TaMoSTe3 (P3m1)

This crystal was modelled from WMoSTe3 (P3m1; itself made from MoTe2 by substitution) by replacing W by Ta.

Method
We optimised the atoms and lattice with plane-wave rev-vdW-DF2 in VASP, keeping the symmetry.

Computing times, on virtual CPUs of a shared server
Method | k-points | One run
rev-vdW-DF2 (VASP) | 14×14×3 | 3.9 min on 1 CPU
r2SCAN+rVV10 (VASP) | 14×14×3 | 6.7 min on 2 CPUs
One run is the wall time to compute the 6-atom cell from scratch, at fixed geometry with those k-points, plus any analysis of its bands, orbitals and charges, which differs between methods.

The density of states is a broadened average over interpolated bands, and can be 20% or more from the value at the Fermi level itself. The formation energy's elemental references include the S8 molecule.

Properties
Property | rev-vdW-DF2
Formation energy (eV/atom) | −0.492
Volume per atom (Å³) | 24.25
Density of states at E_F (states/eV per atom) | 0.62

It has no band gap in rev-vdW-DF2.

Structure
The crystal is trigonal (P3m1). Its primitive cell in JSON:
{"lattice_angstrom": [[1.7555, -3.0407, 0.0], [-3.511, 0.0, 0.0], [0.0, 0.0, -13.6263]], "species": ["S", "Mo", "Te", "Te", "Te", "Ta"], "fractional": [[0.6667, 0.3333, 0.6248], [0.6667, 0.3333, 0.2577], [0.3333, 0.6667, 0.3916], [0.6667, 0.3333, 0.8726], [0.3333, 0.6667, 0.1236], [0.3333, 0.6667, 0.7297]]}